Relaxed structures: TaWN2

In TaWN2, every W atom was replaced by Cr, Nb or Mo. Each began in the structure of TaWN2, and the atoms and the lattice relaxed within its symmetry.

TaCrN2 (Imm2), relaxed in PBE (VASP):
{"group": "Imm2", "cell": {"a": 2.887, "b": 5.492, "c": 4.874}, "sites": [["Cr", "2b", 0, 0.5, 0.0011], ["N", "4d", 0, 0.2507, 0.3328], ["Ta", "2a", 0, 0, 0.9999]]}

TaMoN2 (Imm2), relaxed in PBE (VASP):
{"group": "Imm2", "cell": {"a": 2.933, "b": 5.731, "c": 5.035}, "sites": [["Mo", "2b", 0, 0.5, 0.0015], ["N", "4d", 0, 0.2535, 0.3327], ["Ta", "2a", 0, 0, 0.9997]]}

TaCrN2 (Imm2), held on the lattice of TaWN2, spin-polarized, relaxed in PBE (VASP):
{"group": "Imm2", "cell": {"a": 2.924, "b": 5.777, "c": 5.041}, "sites": [["Cr", "2b", 0, 0.5, 0.0048], ["N", "4d", 0, 0.2555, 0.3294], ["Ta", "2a", 0, 0, 0.0031]]}
